Relaxed structures: Sc8CdGa23

A second Cd atom was put on Ga sites at different distances from the first, in Cd-doped ScGa3. All runs used one cell of 32 atoms, in which the atoms and the lattice relaxed.

Sc8CdGa23 (P4/mmm), relaxed in r2SCAN:
{"group": "P4/mmm", "cell": {"a": 8.186, "c": 8.156}, "sites": [["Cd", "1a", 0, 0, 0], ["Ga", "1b", 0, 0, 0.5], ["Ga", "1c", 0.5, 0.5, 0], ["Ga", "1d", 0.5, 0.5, 0.5], ["Ga", "2e", 0, 0.5, 0.5], ["Ga", "2f", 0, 0.5, 0], ["Ga", "8s", 0, 0.2531, 0.2495], ["Ga", "8t", 0.2487, 0.5, 0.2516], ["Sc", "4j", 0.2567, 0.2567, 0], ["Sc", "4k", 0.2497, 0.2497, 0.5]]}

Sc8CdGa23 (P4/mmm), relaxed in PBEsol:
{"group": "P4/mmm", "cell": {"a": 8.131, "c": 8.102}, "sites": [["Cd", "1a", 0, 0, 0], ["Ga", "1b", 0, 0, 0.5], ["Ga", "1c", 0.5, 0.5, 0], ["Ga", "1d", 0.5, 0.5, 0.5], ["Ga", "2e", 0, 0.5, 0.5], ["Ga", "2f", 0, 0.5, 0], ["Ga", "8s", 0, 0.2527, 0.2494], ["Ga", "8t", 0.2489, 0.5, 0.2514], ["Sc", "4j", 0.2564, 0.2564, 0], ["Sc", "4k", 0.2497, 0.2497, 0.5]]}

Sc4CdGa11 (Amm2), close pair, relaxed in r2SCAN:
{"group": "Amm2", "cell": {"a": 8.21, "b": 11.579, "c": 11.585}, "sites": [["Cd", "4d", 0, 0.1258, 0.1238], ["Ga", "4c", 0.2469, 0, 0.7485], ["Ga", "4c", 0.2535, 0, 0.2493], ["Ga", "4d", 0, 0.1235, 0.874], ["Ga", "4d", 0, 0.1242, 0.626], ["Ga", "4d", 0, 0.1268, 0.3766], ["Ga", "4e", 0.5, 0.1236, 0.375], ["Ga", "4e", 0.5, 0.1245, 0.6239], ["Ga", "4e", 0.5, 0.125, 0.1265], ["Ga", "4e", 0.5, 0.1262, 0.8744], ["Ga", "8f", 0.253, 0.2495, 0.5011], ["Sc", "4c", 0.2493, 0, 0.4995], ["Sc", "4c", 0.2627, 0, 0.9939], ["Sc", "8f", 0.2557, 0.2471, 0.7533]]}

Sc4CdGa11 (Amm2), close pair, relaxed in PBEsol:
{"group": "Amm2", "cell": {"a": 8.153, "b": 11.502, "c": 11.506}, "sites": [["Cd", "4e", 0.5, 0.1258, 0.8761], ["Ga", "4c", 0.247, 0, 0.7506], ["Ga", "4c", 0.2523, 0, 0.2514], ["Ga", "4d", 0, 0.1238, 0.6249], ["Ga", "4d", 0, 0.1246, 0.376], ["Ga", "4d", 0, 0.1251, 0.8738], ["Ga", "4d", 0, 0.1261, 0.1256], ["Ga", "4e", 0.5, 0.1237, 0.1258], ["Ga", "4e", 0.5, 0.1244, 0.3741], ["Ga", "4e", 0.5, 0.1266, 0.6237], ["Ga", "8f", 0.2475, 0.2496, 0.499], ["Sc", "4c", 0.2378, 0, 0.0059], ["Sc", "4c", 0.2506, 0, 0.5004], ["Sc", "8f", 0.2443, 0.2471, 0.2469]]}

Sc4CdGa11 (P4/mmm), middle pair, relaxed in r2SCAN:
{"group": "P4/mmm", "cell": {"a": 8.215, "c": 4.084}, "sites": [["Cd", "1a", 0, 0, 0], ["Ga", "1c", 0.5, 0.5, 0], ["Ga", "2f", 0, 0.5, 0], ["Ga", "4m", 0, 0.2554, 0.5], ["Ga", "4o", 0.2477, 0.5, 0.5], ["Sc", "4j", 0.256, 0.256, 0]]}

Sc4CdGa11 (P4/mmm), middle pair, relaxed in PBEsol:
{"group": "P4/mmm", "cell": {"a": 8.159, "c": 4.057}, "sites": [["Cd", "1a", 0, 0, 0], ["Ga", "1c", 0.5, 0.5, 0], ["Ga", "2f", 0, 0.5, 0], ["Ga", "4m", 0, 0.2546, 0.5], ["Ga", "4o", 0.2482, 0.5, 0.5], ["Sc", "4j", 0.2559, 0.2559, 0]]}

Sc4CdGa11 (Ama2), far pair, relaxed in r2SCAN:
{"group": "Ama2", "cell": {"a": 8.208, "b": 11.579, "c": 11.588}, "sites": [["Cd", "4b", 0.25, 0.3738, 0.3738], ["Ga", "4a", 0, 0, 0.252], ["Ga", "4a", 0, 0, 0.7503], ["Ga", "4b", 0.25, 0.1233, 0.3733], ["Ga", "4b", 0.25, 0.124, 0.6242], ["Ga", "4b", 0.25, 0.1255, 0.8764], ["Ga", "4b", 0.25, 0.1269, 0.1252], ["Ga", "4b", 0.25, 0.3737, 0.1239], ["Ga", "4b", 0.25, 0.3749, 0.8764], ["Ga", "4b", 0.25, 0.3774, 0.6263], ["Ga", "8c", 0.0036, 0.2502, 0.9988], ["Sc", "4a", 0, 0, 0.0071], ["Sc", "4a", 0, 0, 0.5003], ["Sc", "8c", 0.0073, 0.253, 0.7465]]}

Sc4CdGa11 (Ama2), far pair, relaxed in PBEsol:
{"group": "Ama2", "cell": {"a": 8.15, "b": 11.5, "c": 11.511}, "sites": [["Cd", "4b", 0.25, 0.3741, 0.3737], ["Ga", "4a", 0, 0, 0.2519], ["Ga", "4a", 0, 0, 0.7504], ["Ga", "4b", 0.25, 0.1237, 0.3736], ["Ga", "4b", 0.25, 0.1241, 0.6243], ["Ga", "4b", 0.25, 0.1254, 0.8764], ["Ga", "4b", 0.25, 0.1265, 0.1254], ["Ga", "4b", 0.25, 0.3737, 0.124], ["Ga", "4b", 0.25, 0.3751, 0.8762], ["Ga", "4b", 0.25, 0.3771, 0.626], ["Ga", "8c", 0.0028, 0.2502, 0.9989], ["Sc", "4a", 0, 0, 0.0069], ["Sc", "4a", 0, 0, 0.5003], ["Sc", "8c", 0.007, 0.253, 0.7467]]}
